Monoclinic Fe3Pt2Ni5 from first principles

The starting structure is that of NiFe (P4/mmm), with 2/5 of the Fe replaced by Pt in one ordered arrangement.

The geometry is from PBEsol (VASP, 450 eV cutoff) under symmetry constraints. Single-point runs followed with r2SCAN (VASP) and TASK (VASP). Values from the machine-learned potential MACE-MPA-0 follow a separate relaxation.

Computing times, on virtual CPUs of a shared Intel Xeon server
Method | k-points | One run
PBEsol (VASP) | 5×12×4 | not given
r2SCAN (VASP) | 5×12×4 | not given
TASK (VASP) | 5×12×4 | not given
MACE-MPA-0 | n/a | under 1 s on 1 CPU
PBEsol+DMFT (w2dynamics) | 14×6×6 | 25 min on 16 CPUs
One run is the wall time to compute the 10-atom cell from scratch, at fixed geometry with those k-points, plus any analysis of its bands, orbitals and charges, which differs between methods. DMFT's k-points and times are for primitive cells, which can have fewer atoms, and one run covers its bands and all the iterations of its loop.

TASK is a meta-GGA for band gaps, whose exchange depends strongly on the kinetic energy density, with LDA correlation. The density of states is a broadened average over interpolated bands, and can be 20% or more from the value at the Fermi level itself. The spins were started parallel, and another order may lie lower.

Property | Method and value
Formation energy (eV/atom) | PBEsol gives −0.060, MACE-MPA-0 gives −0.074
Spin moment per atom (μB) | PBEsol gives 1.18, r2SCAN gives 1.32, TASK gives 1.36
Volume per atom (Å³) | PBEsol gives 11.75, MACE-MPA-0 gives 12.39
Bulk modulus (GPa) | MACE-MPA-0 gives 196
Density of states within 0.4 eV of E_F (states/eV per atom) | PBEsol gives 1.03, r2SCAN gives 0.75, TASK gives 0.74

It has no band gap in PBEsol, and the states at the Fermi level are mainly Ni d and Fe d. Dynamical mean-field theory (PBEsol+DMFT in w2dynamics; U = 6.6 eV and J = 0.82 eV on Fe d; U = 8.5 eV and J = 0.93 eV on Ni d) describes the paramagnet at 600 K. Such results depend on U and J. The paramagnet is a bad metal, in which d electrons of Fe scatter too strongly to form quasiparticles, so it has no mass enhancement. It has unscreened d moments of up to 2.4 μB.

At 0 K, MACE-MPA-0 finds no imaginary vibration in a supercell of 80 atoms.

The crystal is monoclinic (P2/m). Its primitive cell in extended XYZ format, in Å:
10
Lattice="6.2135 0 -0.0144 0 2.5844 0 -2.0453 0 7.3211" pbc="T T T"
Fe -0.982 0 5.91
Fe 3.107 0 -0.007
Fe 5.151 0 1.397
Ni 3.109 1.292 6.646
Ni 1.059 1.292 0.661
Ni 3.152 1.292 2.108
Ni -1.023 1.292 3.661
Ni 1.016 1.292 5.199
Pt 3.173 0 4.429
Pt 0.995 0 2.877